Trigonal Mg4ZnSb from first principles

This crystal was modelled from Mg4InSb (R-3m; itself made from Mg2Sn by substitution) by replacing In by Zn.

How was it computed?
We optimised the atoms and lattice with plane-wave PBEsol in VASP, keeping the symmetry. For comparison we relaxed it with the machine-learned potential PET-OMAD-S.

Computing times, on virtual CPUs of a shared server
Method | k-points | One run
PBEsol (VASP) | 9×9×9 | 70 s on 1 CPU
r2SCAN (VASP) | 9×9×9 | 4.3 min on 2 CPUs
PET-OMAD-S | n/a | under 1 s on 1 CPU
One run is the wall time to compute the 6-atom cell from scratch, at fixed geometry with those k-points, plus any analysis of its bands, orbitals and charges, which differs between methods.

The density of states is a broadened average over interpolated bands, and can be 20% or more from the value at the Fermi level itself. In a related crystal, the density of states at E_F still moved on a denser k-mesh.

Where are the atoms?
The crystal is trigonal (R-3m). Its primitive cell in JSON:
{"lattice_angstrom": [[4.5667, 0.0, 0.0], [2.2833, -3.9549, 0.0], [0.0, 2.6366, -7.8891]], "species": ["Mg", "Mg", "Mg", "Mg", "Zn", "Sb"], "fractional": [[0.3875, 0.2249, 0.8374], [0.1322, 0.7355, 0.6033], [0.8678, 0.2645, 0.3967], [0.6125, 0.7751, 0.1626], [0.5, 0.0, 0.5], [0.0, 0.0, 0.0]]}

What is known of its stability?
At 0 K, PET-OMAD-S finds no imaginary vibration in a supercell of 48 atoms.

What does the calculation predict?
Method | Formation energy (eV/atom) | Volume per atom (Å³) | Bulk modulus (GPa) | Density of states at E_F (states/eV per atom)
PBEsol | −0.147 | 23.75 | n/a | 0.25
PET-OMAD-S | −0.157 | 23.74 | 40 | n/a

It has no band gap in PBEsol, and the states at the Fermi level are mainly Zn p and Mg p.